Relaxed structures: C12H10Cl2HgN2O4

Hydrostatic pressure was applied to C12H10Cl2HgN2O4. The atoms and the lattice relaxed at each pressure.

C12H10Cl2HgN2O4 (P-1), at 0.5 GPa, relaxed in HSE06+D3 (VASP):
{"group": "P-1", "cell": {"a": 3.77, "b": 6.405, "c": 14.344, "alpha": 98.96, "beta": 95.71, "gamma": 95.61}, "sites": [["C", "2i", 0.1869, 0.865, 0.098], ["C", "2i", 0.3221, 0.7584, 0.1756], ["C", "2i", 0.328, 0.8623, 0.2683], ["C", "2i", 0.4404, 0.5579, 0.1603], ["C", "2i", 0.4424, 0.5301, 0.7618], ["C", "2i", 0.4452, 0.4153, 0.6715], ["Cl", "2i", 0.0431, 0.2307, 0.434], ["H", "2i", 0.1114, 0.8498, 0.963], ["H", "2i", 0.2363, 0.0178, 0.2833], ["H", "2i", 0.3453, 0.6845, 0.7697], ["H", "2i", 0.3517, 0.4773, 0.6086], ["H", "2i", 0.4401, 0.4736, 0.0889], ["Hg", "1f", 0.5, 0, 0.5], ["N", "2i", 0.4423, 0.7769, 0.3425], ["O", "2i", 0.0503, 0.0326, 0.1139], ["O", "2i", 0.2202, 0.7694, 0.0123]]}

C12H10Cl2HgN2O4 (P-1), at 1 GPa, relaxed in HSE06+D3 (VASP):
{"group": "P-1", "cell": {"a": 3.741, "b": 6.314, "c": 14.303, "alpha": 99.25, "beta": 95.52, "gamma": 96.41}, "sites": [["C", "2i", 0.186, 0.8633, 0.0974], ["C", "2i", 0.3218, 0.7559, 0.1748], ["C", "2i", 0.3266, 0.8608, 0.268], ["C", "2i", 0.4402, 0.5351, 0.7635], ["C", "2i", 0.4418, 0.5537, 0.1587], ["C", "2i", 0.444, 0.4192, 0.6727], ["Cl", "2i", 0.0476, 0.2342, 0.4339], ["H", "2i", 0.1129, 0.8499, 0.9621], ["H", "2i", 0.2333, 0.0177, 0.2835], ["H", "2i", 0.3412, 0.6907, 0.772], ["H", "2i", 0.3492, 0.4814, 0.6098], ["H", "2i", 0.4425, 0.4688, 0.0868], ["Hg", "1f", 0.5, 0, 0.5], ["N", "2i", 0.4413, 0.7745, 0.342], ["O", "2i", 0.0462, 0.0317, 0.1139], ["O", "2i", 0.2218, 0.7679, 0.0112]]}

C12H10Cl2HgN2O4 (P-1), at 2 GPa, relaxed in HSE06+D3 (VASP):
{"group": "P-1", "cell": {"a": 3.687, "b": 6.201, "c": 14.238, "alpha": 99.57, "beta": 95.5, "gamma": 97.55}, "sites": [["C", "2i", 0.1887, 0.8632, 0.0971], ["C", "2i", 0.3264, 0.7554, 0.1744], ["C", "2i", 0.3294, 0.8615, 0.2682], ["C", "2i", 0.4311, 0.5384, 0.7645], ["C", "2i", 0.4375, 0.4214, 0.673], ["C", "2i", 0.4493, 0.5512, 0.1577], ["Cl", "2i", 0.0523, 0.2399, 0.4328], ["H", "2i", 0.1125, 0.8493, 0.961], ["H", "2i", 0.2337, 0.0199, 0.2843], ["H", "2i", 0.3277, 0.6948, 0.7734], ["H", "2i", 0.3413, 0.4837, 0.61], ["H", "2i", 0.4519, 0.4658, 0.0852], ["Hg", "1f", 0.5, 0, 0.5], ["N", "2i", 0.4445, 0.774, 0.3422], ["O", "2i", 0.0472, 0.0334, 0.1143], ["O", "2i", 0.2239, 0.7669, 0.0103]]}

C12H10Cl2HgN2O4 (P-1), at 2 GPa, relaxed in rVV10 (our DFT code):
{"group": "P-1", "cell": {"a": 3.689, "b": 6.166, "c": 14.334, "alpha": 100.06, "beta": 95.56, "gamma": 99.09}, "sites": [["C", "2i", 0.1905, 0.8615, 0.0975], ["C", "2i", 0.3296, 0.7534, 0.1741], ["C", "2i", 0.3332, 0.8612, 0.2685], ["C", "2i", 0.4271, 0.5419, 0.7657], ["C", "2i", 0.4319, 0.424, 0.6734], ["C", "2i", 0.4521, 0.5475, 0.1567], ["Cl", "2i", 0.062, 0.2502, 0.43], ["H", "2i", 0.1144, 0.8489, 0.9613], ["H", "2i", 0.2383, 0.0205, 0.2856], ["H", "2i", 0.3236, 0.6991, 0.7752], ["H", "2i", 0.3327, 0.4845, 0.6105], ["H", "2i", 0.4537, 0.4611, 0.0838], ["Hg", "1f", 0.5, 0, 0.5], ["N", "2i", 0.4482, 0.7729, 0.3424], ["O", "2i", 0.0462, 0.0317, 0.1154], ["O", "2i", 0.2275, 0.7643, 0.0095]]}
